Crystal record: Ca8Mg6AlCd (Cmmm)

This crystal was built from Ca4Zn3In (I4/mmm) by replacing 50% of the In by Cd in an ordered pattern, then replacing In by Al, then replacing Zn by Mg.

We optimised the atoms and lattice with plane-wave r2SCAN in VASP, keeping the symmetry. For comparison we relaxed it with PBEsol (Quantum ESPRESSO) and the machine-learned potential SevenNet-l3i5.

Computing times, on virtual CPUs of a shared Intel Xeon server
Method | k-points | One run
r2SCAN (VASP) | 4×5×5 | not given
r2SCAN (GPAW) | 4×5×5 | 1.7 h on 8 CPUs
PBEsol (Quantum ESPRESSO) | 4×5×5 | not given
SevenNet-l3i5 | n/a | under 1 s on 1 CPU
One run is the wall time to compute the 16-atom cell from scratch, at fixed geometry with those k-points, plus any analysis of its bands, orbitals and charges, which differs between methods.

The density of states is a broadened average over interpolated bands, and can be 20% or more from the value at the Fermi level itself.

The crystal is orthorhombic (Cmmm). Its primitive cell in extended XYZ format, in Å:
16
Lattice="-5.5562 5.5562 0 -5.4804 -5.4804 0 2.7402 2.7402 7.8625" pbc="T T T"
Ca -5.515 2.799 1.893
Ca -5.522 -2.723 1.893
Ca -2.774 5.539 5.97
Ca -2.782 0.017 5.97
Ca -8.28 0.034 1.893
Ca -2.757 0.042 1.893
Ca -5.539 2.774 5.97
Ca -0.017 2.782 5.97
Mg 0 0 0
Mg -5.518 0.038 0
Mg 0 0 3.905
Mg -5.518 0.038 3.899
Mg -2.778 2.778 3.963
Mg -2.74 -2.74 3.957
Cd -2.74 -2.74 0
Al -2.778 2.778 0

At 0 K, SevenNet-l3i5 finds no imaginary vibration at the zone centre.

Property | r2SCAN | PBEsol | SevenNet-l3i5
Formation energy (eV/atom) | −0.132 | −0.140 | −0.129
Volume per atom (Å³) | 29.93 | 28.81 | 29.92
Bulk modulus (GPa) | n/a | n/a | 27
Density of states within 0.4 eV of E_F (states/eV per atom) | 0.68 | 0.74 | n/a

It has no band gap in r2SCAN.